Relaxed structures: CuSbS

Films of CuSbS with (010) faces were cut to different thicknesses. Each has the bulk's composition, and bare surfaces. Indices refer to the conventional cell of the ordered crystal (Pnma). The in-plane lattice was held at the bulk's, and all atoms relaxed.

CuSbS (Pnma), relaxed in r2SCAN+D3(BJ):
{"group": "Pnma", "cell": {"a": 11.883, "b": 3.971, "c": 5.599}, "sites": [["Cu", "4c", 0.187, 0.25, 0.0369], ["S", "4c", 0.1807, 0.75, 0.8297], ["Sb", "4c", 0.0145, 0.25, 0.322]]}

The (010) surface of CuSbS (Pnma), 4.0 Å film, relaxed in r2SCAN:
12
Lattice="5.6389 0 0 0 11.9612 0 0 0 14.9774" pbc="T T F"
Sb 2.023 0.239 6.408
S 2.013 4.058 6.37
Sb 0.796 6.219 6.408
S 0.807 10.039 6.37
Cu 0.801 2.457 7.246
Cu 2.019 8.438 7.246
Cu 3.62 3.523 7.732
Cu 4.838 9.504 7.732
S 4.832 1.922 8.608
Sb 4.843 5.742 8.57
S 3.626 7.903 8.608
Sb 3.616 11.723 8.57

The (010) surface of CuSbS (Pnma), 4.0 Å film, relaxed in PBEsol:
12
Lattice="5.5818 0 0 0 11.8691 0 0 0 14.9774" pbc="T T F"
S 1.994 4.033 6.348
S 0.797 9.968 6.348
Sb 1.989 0.28 6.429
Sb 0.802 6.214 6.429
Cu 0.777 2.487 7.269
Cu 2.014 8.421 7.269
Cu 3.568 3.448 7.708
Cu 4.805 9.382 7.708
Sb 4.779 5.655 8.548
Sb 3.593 11.589 8.548
S 4.785 1.901 8.63
S 3.587 7.836 8.63

The (010) surface of CuSbS (Pnma), 4.0 Å film, relaxed in r2SCAN+D3(BJ):
12
Lattice="5.5984 0 0 0 11.8846 0 0 0 14.9774" pbc="T T F"
Sb 2.025 0.238 6.39
S 2.02 4.041 6.358
Sb 0.775 6.181 6.39
S 0.779 9.983 6.358
Cu 0.81 2.443 7.239
Cu 1.989 8.386 7.239
Cu 3.609 3.499 7.738
Cu 4.789 9.441 7.738
S 4.819 1.902 8.62
Sb 4.824 5.704 8.588
S 3.578 7.844 8.62
Sb 3.574 11.646 8.588

The (010) surface of CuSbS (Pnma), 5.9 Å film, relaxed in r2SCAN:
18
Lattice="5.6389 0 0 0 11.9612 0 0 0 16.9548" pbc="T T F"
S 1.895 3.934 6.365
S 0.925 9.914 6.365
Sb 1.799 0.16 6.972
Sb 1.021 6.14 6.972
Cu 0.481 2.533 7.18
Cu 2.339 8.514 7.18
S 4.438 2.035 8.477
Cu 2.611 3.34 8.477
Sb 4.325 5.538 8.477
S 4.02 8.016 8.477
Cu 0.208 9.321 8.477
Sb 4.133 11.518 8.477
Cu 0.481 2.533 9.775
Cu 2.339 8.514 9.775
Sb 1.799 0.16 9.983
Sb 1.021 6.14 9.983
S 1.895 3.934 10.59
S 0.925 9.914 10.59

The (010) surface of CuSbS (Pnma), 5.9 Å film, relaxed in PBEsol:
18
Lattice="5.5818 0 0 0 11.8691 0 0 0 16.9548" pbc="T T F"
S 1.898 3.906 6.382
S 0.893 9.841 6.382
Sb 1.773 0.193 6.998
Sb 1.018 6.127 6.998
Cu 0.44 2.557 7.183
Cu 2.351 8.491 7.183
S 4.378 1.992 8.477
Cu 2.553 3.254 8.477
Sb 4.254 5.422 8.477
S 3.995 7.927 8.477
Cu 0.237 9.189 8.477
Sb 4.119 11.357 8.477
Cu 0.44 2.557 9.772
Cu 2.351 8.491 9.772
Sb 1.773 0.193 9.957
Sb 1.018 6.127 9.957
S 1.898 3.906 10.573
S 0.893 9.841 10.573

The (010) surface of CuSbS (Pnma), 5.9 Å film, relaxed in r2SCAN+D3(BJ):
18
Lattice="5.5984 0 0 0 11.8846 0 0 0 16.9548" pbc="T T F"
S 1.885 3.907 6.35
S 0.914 9.849 6.35
Sb 1.791 0.163 6.969
Sb 1.008 6.106 6.969
Cu 0.466 2.519 7.174
Cu 2.333 8.462 7.174
S 4.394 2.021 8.477
Cu 2.57 3.328 8.477
Sb 4.285 5.484 8.477
S 4.004 7.963 8.477
Cu 0.229 9.27 8.477
Sb 4.112 11.426 8.477
Cu 0.466 2.519 9.78
Cu 2.333 8.462 9.78
Sb 1.791 0.163 9.986
Sb 1.008 6.106 9.986
S 1.885 3.907 10.605
S 0.914 9.849 10.605

The (010) surface of CuSbS (Pnma), 7.9 Å film, relaxed in r2SCAN:
24
Lattice="5.6389 0 0 0 11.9612 0 0 0 18.9323" pbc="T T F"
Sb 1.95 0.168 6.144
Sb 0.869 6.148 6.144
S 2.09 4.023 6.5
S 0.729 10.004 6.5
Cu 0.833 2.331 7.147
Cu 1.986 8.312 7.147
Sb 4.756 5.82 8.324
Sb 3.702 11.801 8.324
S 4.71 2.108 8.462
Cu 3.067 3.856 8.524
S 3.749 8.089 8.462
Cu 5.391 9.836 8.524
Cu 0.248 2.125 10.409
Cu 2.572 8.106 10.409
S 1.89 3.872 10.47
S 0.929 9.853 10.47
Sb 1.937 0.161 10.608
Sb 0.883 6.141 10.608
Cu 3.653 3.649 11.785
Cu 4.805 9.63 11.785
S 4.91 1.958 12.432
S 3.549 7.938 12.432
Sb 4.77 5.813 12.788
Sb 3.689 11.794 12.788

The (010) surface of CuSbS (Pnma), 7.9 Å film, relaxed in PBEsol:
24
Lattice="5.5818 0 0 0 11.8691 0 0 0 18.9323" pbc="T T F"
Sb 1.928 0.189 6.179
Sb 0.863 6.123 6.179
S 2.103 4.001 6.508
S 0.688 9.936 6.508
Cu 0.862 2.341 7.207
Cu 1.929 8.276 7.207
Sb 4.693 5.751 8.339
Sb 3.68 11.685 8.339
S 4.661 2.107 8.462
Cu 3.014 3.789 8.54
S 3.712 8.042 8.462
Cu 5.359 9.724 8.54
Cu 0.223 2.145 10.392
Cu 2.568 8.08 10.392
S 1.87 3.827 10.47
S 0.921 9.762 10.47
Sb 1.902 0.184 10.593
Sb 0.889 6.119 10.593
Cu 3.653 3.594 11.725
Cu 4.719 9.528 11.725
S 4.894 1.933 12.424
S 3.479 7.868 12.424
Sb 4.719 5.746 12.753
Sb 3.654 11.681 12.753

The (010) surface of CuSbS (Pnma), 7.9 Å film, relaxed in r2SCAN+D3(BJ):
24
Lattice="5.5984 0 0 0 11.8846 0 0 0 18.9323" pbc="T T F"
Sb 1.946 0.169 6.14
Sb 0.853 6.112 6.14
S 2.093 4 6.491
S 0.706 9.943 6.491
Cu 0.838 2.319 7.156
Cu 1.961 8.261 7.156
Sb 4.722 5.774 8.328
Sb 3.676 11.716 8.328
S 4.674 2.097 8.462
Cu 3.03 3.829 8.526
S 3.724 8.039 8.462
Cu 5.367 9.771 8.526
Cu 0.231 2.114 10.406
Cu 2.568 8.056 10.406
S 1.875 3.845 10.471
S 0.925 9.788 10.471
Sb 1.923 0.168 10.604
Sb 0.876 6.111 10.604
Cu 3.637 3.624 11.776
Cu 4.76 9.566 11.776
S 4.892 1.942 12.442
S 3.505 7.884 12.442
Sb 4.745 5.773 12.792
Sb 3.653 11.715 12.792
